Computed properties of Ga6P4SbAs (Pm)

This crystal was derived from In3P2As (Pm; itself made from InP by substitution) by replacing 50% of the As by Sb in an ordered pattern, then replacing In by Ga.

The geometry is from PBEsol (VASP, 450 eV cutoff) under symmetry constraints. Single-point runs followed with the hybrid HSEsol (VASP). Values from the machine-learned potential PET-MAD-S 1.6+D3(BJ) follow a separate relaxation.

Computing times, on virtual CPUs of a shared server
Method | k-points | One run
PBEsol (VASP) | 4×6×3 | 5.4 min on 1 CPU
LAK (VASP) | 4×6×3 | 5.5 min on 4 CPUs
HSEsol (VASP) | 2×4×2 | 6.6 min on 16 CPUs
PET-MAD-S 1.6+D3(BJ) | n/a | under 1 s on 1 CPU
One run is the wall time to compute the 12-atom cell from scratch, at fixed geometry with those k-points, plus any analysis of its bands, orbitals and charges, which differs between methods.

The formation energy's elemental references include orthorhombic P.

The crystal is monoclinic (Pm). Its primitive cell in POSCAR format:
Ga6P4SbAs
1.0
-6.8383 0 -0.0042
0 -3.9509 0
0.006 0 9.6649
P Sb As Ga
4 1 1 6
Direct
0.0055 0 0.2505
0.3276 0 0.9128
0.1647 0.5 0.5845
0.8389 0.5 0.9273
0.6677 0 0.5844
0.4943 0.5 0.2402
0.0042 0 0.0059
0.6744 0 0.3164
0.3123 0 0.6694
0.4966 0.5 0.9869
0.1588 0.5 0.3374
0.855 0.5 0.6844

Method | Band gap (eV) | Formation energy (eV/atom) | Volume per atom (Å³) | Bulk modulus (GPa)
PBEsol | 0.44 | −0.305 | 21.76 | n/a
HSEsol | 1.28 | n/a | n/a | n/a
PET-MAD-S 1.6+D3(BJ) | n/a | −0.416 | 21.59 | 72

In PBEsol the gap is direct; the valence edge is mainly Sb p and Ga p; the conduction edge is mainly Ga s and P s. The tight-binding model GFN1-xTB disagrees on the volume per atom, giving 23.67 Å³.

At 0 K, PET-MAD-S 1.6+D3(BJ) finds no imaginary vibration in a supercell of 48 atoms.